Triclinic MoN2F4 from first principles

The starting structure is a calculated one from the Alexandria database (agm005917108).

How was it computed?
Structure relaxed by r2SCAN+rVV10 in our DFT code. Also run on that structure: the hybrid HSE06 (our DFT code). Relaxed separately: rVV10 (our DFT code).

Computing times, on virtual CPUs of a shared AMD EPYC server
Method | k-points | One run
r2SCAN+rVV10 (our DFT code) | 7×6×3 | 64 s on 1 CPU
r2SCAN+rVV10 (VASP) | 7×6×3 | not given
rVV10 (our DFT code) | 7×6×3 | 41 s on 1 CPU
rMS-RPBEl (VASP) | 7×6×3 | not given
r2SCAN+rVV10 (our DFT code, second run) | 7×6×3 | 33 s on 1 CPU
HISS (our DFT code) | 4×3×2 | 57 s on 1 CPU
HSE06 (our DFT code) | 4×3×2 | 51 s on 1 CPU
One run is the wall time to compute the 7-atom cell from scratch, at fixed geometry with those k-points, plus any analysis of its bands, orbitals and charges, which differs between methods.

Bulk MoN2F4 was computed with parallel spins. At its relaxed geometry under rVV10, the lower of two antiparallel starts ends within 15 meV per magnetic atom, so the true order is left open.

Where are the atoms?
data_MoN2F4
_symmetry_space_group_name_H-M 'P-1'
_symmetry_Int_Tables_number 2
_cell_length_a 3.263
_cell_length_b 4.481
_cell_length_c 7.574
_cell_angle_alpha 82.02
_cell_angle_beta 88.69
_cell_angle_gamma 89.08
loop_
_atom_site_label
_atom_site_fract_x
_atom_site_fract_y
_atom_site_fract_z
N1 0.5089 0.377 0.5125
F1 0.0062 0.6339 0.1535
F2 0.5049 0.13 0.1309
Mo1 0 0 0

What is known of its stability?
At 0 K, r2SCAN+rVV10 finds no imaginary vibration at the zone centre.

What does the calculation predict?
Band gap (eV): r2SCAN+rVV10 gives 0.53, HSE06 gives 2.18, rVV10 gives 0.08
Formation energy (eV/atom): r2SCAN+rVV10 gives −1.832, rVV10 gives −1.724
Spin moment per atom (μB): r2SCAN+rVV10 gives 0.29, HSE06 gives 0.29, rVV10 gives 0.29
Volume per atom (Å³): r2SCAN+rVV10 gives 15.66, rVV10 gives 16.09

In r2SCAN+rVV10 the valence edge is mainly Mo d and F p; the conduction edge is mainly Mo d and F p. The hybrid HISS in our DFT code disagrees on the band gap, giving 3.37 eV. Local-orbital LDA in the program CP2K has no result, as it didn't converge within the allowed steps. Local-orbital vdW-DF-cx in the program SIESTA has no result, as its relaxation didn't settle in 14 steps.